Relaxed structures: CdZn3TeSSe2

In CdZn3TeSSe2, every Zn atom was replaced by Mg, Sn, Hg or Pb. Each began in the structure of CdZn3TeSSe2, and the atoms and the lattice relaxed within its symmetry.

CdZn3TeSSe2 (Amm2), relaxed in r2SCAN (our DFT code):
{"group": "Amm2", "cell": {"a": 4.101, "b": 8.287, "c": 11.69}, "sites": [["Cd", "2a", 0, 0, 0.5163], ["S", "2b", 0.5, 0, 0.8714], ["Se", "4d", 0, 0.2335, 0.1302], ["Te", "2b", 0.5, 0, 0.3642], ["Zn", "2a", 0, 0, 0.9901], ["Zn", "4e", 0.5, 0.2337, 0.7488]]}

CdZn3TeSSe2 (Amm2), relaxed in LDA (SIESTA):
{"group": "Amm2", "cell": {"a": 4.054, "b": 8.194, "c": 11.553}, "sites": [["Cd", "2a", 0, 0, 0.5166], ["S", "2b", 0.5, 0, 0.8723], ["Se", "4d", 0, 0.2327, 0.1301], ["Te", "2b", 0.5, 0, 0.3645], ["Zn", "2a", 0, 0, 0.988], ["Zn", "4e", 0.5, 0.2307, 0.7493]]}

CdMg3TeSSe2 (Amm2), relaxed in PBEsol (our DFT code):
{"group": "Amm2", "cell": {"a": 4.263, "b": 8.543, "c": 11.959}, "sites": [["Cd", "2a", 0, 0, 0.5116], ["Mg", "2a", 0, 0, 0.9919], ["Mg", "4e", 0.5, 0.2279, 0.7476], ["S", "2b", 0.5, 0, 0.8763], ["Se", "4d", 0, 0.2412, 0.1284], ["Te", "2b", 0.5, 0, 0.3683]]}

CdMg3TeSSe2 (Amm2), relaxed in LDA (SIESTA):
{"group": "Amm2", "cell": {"a": 4.253, "b": 8.496, "c": 11.908}, "sites": [["Cd", "2a", 0, 0, 0.5116], ["Mg", "2a", 0, 0, 0.9915], ["Mg", "4e", 0.5, 0.2284, 0.7474], ["S", "2b", 0.5, 0, 0.8762], ["Se", "4d", 0, 0.241, 0.1283], ["Te", "2b", 0.5, 0, 0.3692]]}

CdSn3TeSSe2 (Amm2), relaxed in PBEsol (our DFT code):
{"group": "Amm2", "cell": {"a": 5.83, "b": 8.442, "c": 8.574}, "sites": [["Cd", "2a", 0, 0, 0.47], ["S", "2b", 0.5, 0, 0.9133], ["Se", "4d", 0, 0.2453, 0.1793], ["Sn", "2a", 0, 0, 0.9472], ["Sn", "4e", 0.5, 0.2307, 0.6958], ["Te", "2b", 0.5, 0, 0.4193]]}

CdSn3TeSSe2 (Amm2), relaxed in LDA (SIESTA):
{"group": "Amm2", "cell": {"a": 5.835, "b": 8.403, "c": 8.428}, "sites": [["Cd", "2a", 0, 0, 0.4516], ["S", "2b", 0.5, 0, 0.9236], ["Se", "4d", 0, 0.2489, 0.1836], ["Sn", "2a", 0, 0, 0.944], ["Sn", "4e", 0.5, 0.2349, 0.6947], ["Te", "2b", 0.5, 0, 0.4243]]}

CdHg3TeSSe2 (Amm2), relaxed in PBEsol (our DFT code):
{"group": "Amm2", "cell": {"a": 4.35, "b": 8.707, "c": 12.317}, "sites": [["Cd", "2a", 0, 0, 0.5124], ["Hg", "2a", 0, 0, 0.9906], ["Hg", "4e", 0.5, 0.2361, 0.7493], ["S", "2b", 0.5, 0, 0.8743], ["Se", "4d", 0, 0.246, 0.1243], ["Te", "2b", 0.5, 0, 0.3754]]}

CdHg3TeSSe2 (Amm2), relaxed in LDA (SIESTA):
{"group": "Amm2", "cell": {"a": 4.322, "b": 8.639, "c": 12.213}, "sites": [["Cd", "2a", 0, 0, 0.5134], ["Hg", "2a", 0, 0, 0.9887], ["Hg", "4e", 0.5, 0.2339, 0.7492], ["S", "2b", 0.5, 0, 0.8748], ["Se", "4d", 0, 0.2442, 0.1245], ["Te", "2b", 0.5, 0, 0.3757]]}

CdPb3TeSSe2 (Amm2), unstable to distortion according to a learned potential, relaxed in PBEsol (our DFT code):
{"group": "Amm2", "cell": {"a": 5.941, "b": 8.682, "c": 8.771}, "sites": [["Cd", "2a", 0, 0, 0.4894], ["Pb", "2a", 0, 0, 0.9421], ["Pb", "4e", 0.5, 0.2321, 0.6919], ["S", "2b", 0.5, 0, 0.9181], ["Se", "4d", 0, 0.2494, 0.6754], ["Te", "2b", 0.5, 0, 0.4158]]}

CdPb3TeSSe2 (Amm2), unstable to distortion according to a learned potential, relaxed in LDA (SIESTA):
{"group": "Amm2", "cell": {"a": 5.929, "b": 8.607, "c": 8.615}, "sites": [["Cd", "2a", 0, 0, 0.4751], ["Pb", "2a", 0, 0, 0.943], ["Pb", "4e", 0.5, 0.2356, 0.688], ["S", "2b", 0.5, 0, 0.9264], ["Se", "4d", 0, 0.2472, 0.6811], ["Te", "2b", 0.5, 0, 0.4172]]}

CdSn3TeSSe2 (Amm2), held on the lattice of CdZn3TeSSe2, relaxed in r2SCAN (our DFT code):
{"group": "Amm2", "cell": {"a": 4.102, "b": 8.288, "c": 11.686}, "sites": [["Cd", "2a", 0, 0, 0.4331], ["S", "2b", 0.5, 0, 0.9658], ["Se", "4d", 0, 0.1872, 0.6047], ["Sn", "2a", 0, 0, 0.0882], ["Sn", "4e", 0.5, 0.1638, 0.7587], ["Te", "2b", 0.5, 0, 0.286]]}

CdSn3TeSSe2 (Amm2), held on the lattice of CdZn3TeSSe2, relaxed in PBEsol (our DFT code):
{"group": "Amm2", "cell": {"a": 4.071, "b": 8.227, "c": 11.604}, "sites": [["Cd", "2a", 0, 0, 0.4309], ["S", "2b", 0.5, 0, 0.9653], ["Se", "4d", 0, 0.1846, 0.6047], ["Sn", "2a", 0, 0, 0.0887], ["Sn", "4e", 0.5, 0.164, 0.7611], ["Te", "2b", 0.5, 0, 0.2836]]}

CdSn3TeSSe2 (Amm2), held on the lattice of CdZn3TeSSe2, relaxed in LDA (SIESTA):
{"group": "Amm2", "cell": {"a": 4.055, "b": 8.196, "c": 11.55}, "sites": [["Cd", "2a", 0, 0, 0.4298], ["S", "2b", 0.5, 0, 0.9654], ["Se", "4d", 0, 0.1846, 0.6035], ["Sn", "2a", 0, 0, 0.0892], ["Sn", "4e", 0.5, 0.1639, 0.7625], ["Te", "2b", 0.5, 0, 0.2835]]}
